Relaxed structures: ScHfBi

In ScHfBi, a fraction x of the Bi atoms was replaced by As. Every composition used one cell of 12 atoms with 4 of these sites, and the atoms and the lattice relaxed.

ScHfBi (P4/nmm), relaxed in r2SCAN (VASP):
{"group": "P4/nmm", "origin": 2, "cell": {"a": 4.309, "c": 7.807}, "sites": [["Bi", "2c", 0.25, 0.25, 0.2896], ["Hf", "2a", 0.25, 0.75, 0], ["Sc", "2c", 0.25, 0.25, 0.6768]]}

Sc4Hf4Bi3As (I4mm), relaxed in PBEsol (VASP):
{"group": "I4mm", "cell": {"a": 5.868, "c": 15.558}, "sites": [["As", "2a", 0, 0, 0.116], ["Bi", "2a", 0, 0, 0.6043], ["Bi", "4b", 0, 0.5, 0.3912], ["Hf", "8c", 0.2474, 0.2474, 0.2455], ["Sc", "2a", 0, 0, 0.4174], ["Sc", "2a", 0, 0, 0.9344], ["Sc", "4b", 0, 0.5, 0.0817]]}

Sc2Hf2BiAs (Imma), relaxed in PBEsol (VASP):
{"group": "Imma", "cell": {"a": 5.757, "b": 5.788, "c": 15.366}, "sites": [["As", "4e", 0, 0.25, 0.1157], ["Bi", "4e", 0, 0.25, 0.6062], ["Hf", "8g", 0.25, 0.0043, 0.25], ["Sc", "4e", 0, 0.25, 0.4183], ["Sc", "4e", 0, 0.25, 0.9312]]}

Sc4Hf4BiAs3 (I4mm), relaxed in PBEsol (VASP):
{"group": "I4mm", "cell": {"a": 5.674, "c": 15.153}, "sites": [["As", "2a", 0, 0, 0.3846], ["As", "4b", 0, 0.5, 0.1129], ["Bi", "2a", 0, 0, 0.8921], ["Hf", "8c", 0.2481, 0.2481, 0.246], ["Sc", "2a", 0, 0, 0.0809], ["Sc", "2a", 0, 0, 0.5711], ["Sc", "4b", 0, 0.5, 0.4308]]}

ScHfAs (P4/nmm), relaxed in PBEsol (VASP):
{"group": "P4/nmm", "origin": 2, "cell": {"a": 3.947, "c": 7.443}, "sites": [["As", "2c", 0.25, 0.25, 0.2743], ["Hf", "2a", 0.25, 0.75, 0], ["Sc", "2c", 0.25, 0.25, 0.6431]]}
